Relaxed structures: FeCo2NiAl8

In FeCo2NiAl8 at 4 GPa, every Ni atom was replaced by Ir or Pt. Each began in the structure of FeCo2NiAl8, and the atoms and the lattice relaxed at 4 GPa within its symmetry.

FeCo2NiAl8 (P4/mmm), at 4 GPa, relaxed in SCAN (VASP):
{"group": "P4/mmm", "cell": {"a": 5.545, "c": 5.53}, "sites": [["Al", "8r", 0.2515, 0.2515, 0.2514], ["Co", "2e", 0, 0.5, 0.5], ["Fe", "1c", 0.5, 0.5, 0], ["Ni", "1a", 0, 0, 0]]}

FeCo2NiAl8 (P4/mmm), at 4 GPa, relaxed in PBE (SIESTA):
{"group": "P4/mmm", "cell": {"a": 5.632, "c": 5.621}, "sites": [["Al", "8r", 0.2514, 0.2514, 0.2517], ["Co", "2e", 0, 0.5, 0.5], ["Fe", "1c", 0.5, 0.5, 0], ["Ni", "1a", 0, 0, 0]]}

FeCo2IrAl8 (P4/mmm), at 4 GPa, relaxed in PBEsol (VASP):
{"group": "P4/mmm", "cell": {"a": 5.619, "c": 5.629}, "sites": [["Al", "8r", 0.256, 0.256, 0.256], ["Co", "2e", 0, 0.5, 0.5], ["Fe", "1c", 0.5, 0.5, 0], ["Ir", "1a", 0, 0, 0]]}

FeCo2IrAl8 (P4/mmm), at 4 GPa, relaxed in SCAN (VASP):
{"group": "P4/mmm", "cell": {"a": 5.593, "c": 5.609}, "sites": [["Al", "8r", 0.256, 0.256, 0.2557], ["Co", "2e", 0, 0.5, 0.5], ["Fe", "1c", 0.5, 0.5, 0], ["Ir", "1a", 0, 0, 0]]}

FeCo2IrAl8 (P4/mmm), at 4 GPa, relaxed in PBE (SIESTA):
{"group": "P4/mmm", "cell": {"a": 5.684, "c": 5.696}, "sites": [["Al", "8r", 0.2561, 0.2561, 0.256], ["Co", "2e", 0, 0.5, 0.5], ["Fe", "1c", 0.5, 0.5, 0], ["Ir", "1a", 0, 0, 0]]}

FeCo2PtAl8 (P4/mmm), at 4 GPa, relaxed in PBEsol (VASP):
{"group": "P4/mmm", "cell": {"a": 5.633, "c": 5.638}, "sites": [["Al", "8r", 0.258, 0.258, 0.258], ["Co", "2e", 0, 0.5, 0.5], ["Fe", "1c", 0.5, 0.5, 0], ["Pt", "1a", 0, 0, 0]]}

FeCo2PtAl8 (P4/mmm), at 4 GPa, relaxed in SCAN (VASP):
{"group": "P4/mmm", "cell": {"a": 5.608, "c": 5.614}, "sites": [["Al", "8r", 0.2578, 0.2578, 0.2575], ["Co", "2e", 0, 0.5, 0.5], ["Fe", "1c", 0.5, 0.5, 0], ["Pt", "1a", 0, 0, 0]]}

FeCo2PtAl8 (P4/mmm), at 4 GPa, relaxed in PBE (SIESTA):
{"group": "P4/mmm", "cell": {"a": 5.701, "c": 5.702}, "sites": [["Al", "8r", 0.2584, 0.2584, 0.2583], ["Co", "2e", 0, 0.5, 0.5], ["Fe", "1c", 0.5, 0.5, 0], ["Pt", "1a", 0, 0, 0]]}
